Relaxed structures: SrSnP

The outermost plane of Sn on both faces of a (001) film of SrSnP was replaced by Si, In or Pb. The film has 6 atoms in its cell. They relaxed, at the in-plane lattice that an earlier step gave it.

A (001) film of SrSnP, about 9 Å thick (on the ordered crystal's own axes), relaxed in PBEsol (VASP):
6
Lattice="4.3187 0 0 0 4.3187 0 0 0 20.9746" pbc="T T F"
Sn 0 2.159 6.59
Sr 2.159 0 8.957
P 0 2.159 9.023
P 2.159 0 11.952
Sr 0 2.159 12.017
Sn 2.159 0 14.384

A (001) film of SrSnP, about 9 Å thick (on the ordered crystal's own axes), relaxed in WC (GPAW):
6
Lattice="4.3187 0 0 0 4.3187 0 0 0 20.9746" pbc="T T F"
Sn 0 2.159 6.583
Sr 2.159 0 8.956
P 0 2.159 9.017
P 2.159 0 11.958
Sr 0 2.159 12.018
Sn 2.159 0 14.391

A (001) film of SrSnP, about 9 Å thick (on the ordered crystal's own axes), with Si for the outermost Sn, relaxed in PBEsol (VASP):
6
Lattice="4.3187 0 0 0 4.3187 0 0 0 20.8063" pbc="T T F"
Si 0 2.159 7.056
Sr 2.159 0 8.683
P 0 2.159 9.178
P 2.159 0 11.629
Sr 0 2.159 12.123
Si 2.159 0 13.751

A (001) film of SrSnP, about 9 Å thick (on the ordered crystal's own axes), with Si for the outermost Sn, relaxed in WC (GPAW):
6
Lattice="4.3187 0 0 0 4.3187 0 0 0 20.8063" pbc="T T F"
Si 0 2.159 7.048
Sr 2.159 0 8.683
P 0 2.159 9.173
P 2.159 0 11.634
Sr 0 2.159 12.123
Si 2.159 0 13.758

A (001) film of SrSnP, about 9 Å thick (on the ordered crystal's own axes), with In for the outermost Sn, relaxed in PBEsol (VASP):
6
Lattice="4.3187 0 0 0 4.3187 0 0 0 20.8063" pbc="T T F"
In 0 2.159 6.226
P 0 2.159 8.738
Sr 2.159 0 8.981
Sr 0 2.159 11.826
P 2.159 0 12.069
In 2.159 0 14.581

A (001) film of SrSnP, about 9 Å thick (on the ordered crystal's own axes), with In for the outermost Sn, relaxed in WC (GPAW):
6
Lattice="4.3187 0 0 0 4.3187 0 0 0 20.8063" pbc="T T F"
In 0 2.159 6.228
P 0 2.159 8.738
Sr 2.159 0 8.976
Sr 0 2.159 11.83
P 2.159 0 12.068
In 2.159 0 14.578

A (001) film of SrSnP, about 9 Å thick (on the ordered crystal's own axes), with Pb for the outermost Sn, relaxed in PBEsol (VASP):
6
Lattice="4.3187 0 0 0 4.3187 0 0 0 20.8063" pbc="T T F"
Pb 0 2.159 6.356
Sr 2.159 0 8.916
P 0 2.159 8.878
P 2.159 0 11.928
Sr 0 2.159 11.89
Pb 2.159 0 14.45

A (001) film of SrSnP, about 9 Å thick (on the ordered crystal's own axes), with Pb for the outermost Sn, relaxed in WC (GPAW):
6
Lattice="4.3187 0 0 0 4.3187 0 0 0 20.8063" pbc="T T F"
Pb 0 2.159 6.355
Sr 2.159 0 8.913
P 0 2.159 8.877
P 2.159 0 11.929
Sr 0 2.159 11.894
Pb 2.159 0 14.452
